Relaxed structures: Ca3MoO6

In Ca3MoO6, every Ca atom was replaced by Mg or Pb. Each began in the structure of Ca3MoO6, and the atoms and the lattice relaxed within its symmetry.

Ca3MoO6 (C2/m), unstable to distortion according to a learned potential, relaxed in PBEsol (VASP):
{"group": "C2/m", "cell": {"a": 9.651, "b": 5.685, "c": 5.641, "beta": 123.51}, "sites": [["Ca", "2a", 0, 0, 0], ["Ca", "4i", 0.2468, 0, 0.7155], ["Mo", "2d", 0, 0.5, 0.5], ["O", "4i", 0.2185, 0.5, 0.8441], ["O", "8j", 0.0715, 0.2645, 0.346]]}

Ca3MoO6 (C2/m), unstable to distortion according to a learned potential, relaxed in r2SCAN (VASP):
{"group": "C2/m", "cell": {"a": 9.71, "b": 5.711, "c": 5.677, "beta": 123.6}, "sites": [["Ca", "2a", 0, 0, 0], ["Ca", "4i", 0.2464, 0, 0.7169], ["Mo", "2d", 0, 0.5, 0.5], ["O", "4i", 0.2184, 0.5, 0.8417], ["O", "8j", 0.0701, 0.2652, 0.3454]]}

Mg3MoO6 (C2/m), unstable to distortion according to a learned potential, relaxed in PBEsol (VASP):
{"group": "C2/m", "cell": {"a": 9.18, "b": 5.418, "c": 5.055, "beta": 123.06}, "sites": [["Mg", "2a", 0, 0, 0], ["Mg", "4i", 0.2494, 0, 0.8057], ["Mo", "2d", 0, 0.5, 0.5], ["O", "4i", 0.2248, 0.5, 0.5609], ["O", "8j", 0.0819, 0.2534, 0.8231]]}

Mg3MoO6 (C2/m), unstable to distortion according to a learned potential, relaxed in r2SCAN (VASP):
{"group": "C2/m", "cell": {"a": 9.182, "b": 5.417, "c": 5.039, "beta": 122.66}, "sites": [["Mg", "2a", 0, 0, 0], ["Mg", "4i", 0.2497, 0, 0.8089], ["Mo", "2d", 0, 0.5, 0.5], ["O", "4i", 0.2234, 0.5, 0.5566], ["O", "8j", 0.0826, 0.2533, 0.824]]}

Pb3MoO6 (C2/m), unstable to distortion according to a learned potential, relaxed in PBEsol (VASP):
{"group": "C2/m", "cell": {"a": 9.946, "b": 5.774, "c": 6.24, "beta": 122.35}, "sites": [["Mo", "2d", 0, 0.5, 0.5], ["O", "4i", 0.2014, 0.5, 0.8032], ["O", "8j", 0.0749, 0.2625, 0.3642], ["Pb", "2a", 0, 0, 0], ["Pb", "4i", 0.2423, 0, 0.7018]]}

Pb3MoO6 (C2/m), unstable to distortion according to a learned potential, relaxed in r2SCAN (VASP):
{"group": "C2/m", "cell": {"a": 9.975, "b": 5.789, "c": 6.329, "beta": 122.16}, "sites": [["Mo", "2d", 0, 0.5, 0.5], ["O", "4i", 0.2005, 0.5, 0.7951], ["O", "8j", 0.0743, 0.2619, 0.3646], ["Pb", "2a", 0, 0, 0], ["Pb", "4i", 0.2405, 0, 0.6961]]}

Pb3MoO6 (C2/m), held on the lattice of Ca3MoO6, relaxed in HSE06 (VASP):
{"group": "C2/m", "cell": {"a": 9.706, "b": 5.712, "c": 5.653, "beta": 123.54}, "sites": [["Mo", "2d", 0, 0.5, 0.5], ["O", "4i", 0.2133, 0.5, 0.8285], ["O", "8j", 0.0716, 0.2697, 0.3536], ["Pb", "2a", 0, 0, 0], ["Pb", "4i", 0.2486, 0, 0.726]]}

Pb3MoO6 (C2/m), held on the lattice of Ca3MoO6, relaxed in PBEsol (VASP):
{"group": "C2/m", "cell": {"a": 9.651, "b": 5.685, "c": 5.641, "beta": 123.51}, "sites": [["Mo", "2d", 0, 0.5, 0.5], ["O", "4i", 0.216, 0.5, 0.8326], ["O", "8j", 0.0731, 0.2678, 0.3532], ["Pb", "2a", 0, 0, 0], ["Pb", "4i", 0.2485, 0, 0.7276]]}

Pb3MoO6 (C2/m), held on the lattice of Ca3MoO6, relaxed in r2SCAN (VASP):
{"group": "C2/m", "cell": {"a": 9.711, "b": 5.712, "c": 5.678, "beta": 123.6}, "sites": [["Mo", "2d", 0, 0.5, 0.5], ["O", "4i", 0.215, 0.5, 0.8305], ["O", "8j", 0.0722, 0.2682, 0.3537], ["Pb", "2a", 0, 0, 0], ["Pb", "4i", 0.2487, 0, 0.7274]]}
